Relaxed structures: CdTe

One point defect at a time was put into CdTe: Cd vacancy; Te-on-Cd antisite. The perfect cell has 32 atoms. Its lattice was held, and the atoms relaxed.

A neutral Cd vacancy in CdTe (F-43m), 32-atom cell, relaxed in PBEsol:
{"group": "I-43m", "cell": {"a": 12.979}, "sites": [["Cd", "6b", 0, 0, 0.5], ["Cd", "24g", 0.0054, 0.2447, 0.7553], ["Te", "8c", 0.1121, 0.1121, 0.8879], ["Te", "24g", 0.1259, 0.1259, 0.3737]]}

A neutral Te-on-Cd antisite in CdTe (F-43m), 32-atom cell, relaxed in PBEsol:
{"group": "R3m", "cell": {"a": 18.355, "c": 11.24}, "sites": [["Cd", "9b", 0.0001, 0.5, 0.9956], ["Cd", "9b", 0.0854, 0.1707, 0.6633], ["Cd", "9b", 0.1558, 0.0779, 0.3416], ["Cd", "18c", 0.0814, 0.411, 0.678], ["Te", "3a", 0, 0, 0.2368], ["Te", "3a", 0, 0, 0.9126], ["Te", "9b", 0.092, 0.1841, 0.9124], ["Te", "9b", 0.1657, 0.0829, 0.5896], ["Te", "9b", 0.1682, 0.3364, 0.5798], ["Te", "18c", 0.0865, 0.4176, 0.9256]]}
